Crystal record: Cs2PbMgBr6 (P4/mmm)

Cs2PbMgBr6 was modelled from Cs2PbHgBr6 (P4/mmm; itself made from CsPbBr3 by substitution) by replacing Hg by Mg.

How was it computed?
VASP relaxed the cell in r2SCAN, with PBE PAW potentials (Mg, Br, Cs_sv, Pb_d), a 450 eV cutoff, Gaussian smearing of 0.1 eV. A copy was also relaxed with PBEsol (VASP) and the machine-learned potential PET-OMat-S.

Computing times, on virtual CPUs of a shared server
Method | k-points | One run
r2SCAN (VASP) | 6×6×3 | 3.7 min on 4 CPUs
PBEsol (VASP) | 6×6×3 | 4 min on 1 CPU
PET-OMat-S | n/a | under 1 s on 1 CPU
One run is the wall time to compute the 10-atom cell from scratch, at fixed geometry with those k-points, plus any analysis of its bands, orbitals and charges, which differs between methods.

A machine-learned potential finds that this structure, once disturbed, distorts and gains at least 17 meV per atom. Spin-orbit coupling is left out of the properties listed below, though the crystal holds Pb. The formation energy's elemental references include the Br2 molecule.

Where are the atoms?
The crystal is tetragonal, P4/mmm (No. 123), with a = 5.751 Å, c = 11.152 Å. Its sites are Br 2e (0, 1/2, 1/2), 2h (1/2, 1/2, 0.2706), 2f (0, 1/2, 0); Cs 2g (0, 0, 0.2669); Mg 1d (1/2, 1/2, 1/2); Pb 1c (1/2, 1/2, 0).

What does the calculation predict?
Property | r2SCAN | PBEsol | PET-OMat-S
Band gap (eV) | 2.47 | 1.83 | n/a
Formation energy (eV/atom) | −1.763 | −1.565 | −1.573
Volume per atom (Å³) | 36.88 | 35.84 | 38.28
Bulk modulus (GPa) | n/a | n/a | 20
Harmonic-mean electron mass (m_e) | 0.230 | 0.417 | n/a
Harmonic-mean hole mass (m_e) | 0.22 | 0.19 | n/a

In r2SCAN the gap is direct; the valence edge is mainly Br p and Pb s; the conduction edge is mainly Pb p.

What is known of its stability?
At 0 K, PET-OMat-S finds it unstable, with imaginary vibration at the zone centre (down to 106i cm⁻¹).